Crystal record: Sn2BiCl (R-3m)

This crystal was derived from Sn2AsCl (R-3m; itself made from SnTe by substitution) by replacing As by Bi.

Structure relaxed by PBEsol in the program VASP. Relaxed separately: the machine-learned potential PET-MAD-S 1.6.

Computing times, on virtual CPUs of a shared server
Method | k-points | One run
PBEsol (VASP) | 8×8×8 | 2.5 min on 1 CPU
PET-MAD-S 1.6 | n/a | under 1 s on 1 CPU
One run is the wall time to compute the 4-atom cell from scratch, at fixed geometry with those k-points, plus any analysis of its bands, orbitals and charges, which differs between methods.

data_Sn2BiCl
_symmetry_space_group_name_H-M 'R-3m'
_symmetry_Int_Tables_number 166
_cell_length_a 4.526
_cell_length_b 4.526
_cell_length_c 19.937
_cell_angle_alpha 90
_cell_angle_beta 90
_cell_angle_gamma 120
loop_
_atom_site_label
_atom_site_fract_x
_atom_site_fract_y
_atom_site_fract_z
Cl1 0 0 0
Bi1 0 0 0.5
Sn1 0 0 0.2508

Property | Method and value
Formation energy (eV/atom) | PBEsol gives −0.253, PET-MAD-S 1.6 gives −0.211
Volume per atom (Å³) | PBEsol gives 29.48, PET-MAD-S 1.6 gives 31.57
Bulk modulus (GPa) | PET-MAD-S 1.6 gives 33
Highest TO phonon at Γ (cm⁻¹) | PET-MAD-S 1.6 gives 107

It has no band gap in PBEsol.

At 0 K, local-orbital PBE in the program CP2K finds no imaginary vibration at the zone centre, though PET-MAD-S 1.6 finds it unstable, with imaginary vibration at the zone centre (down to 31i cm⁻¹).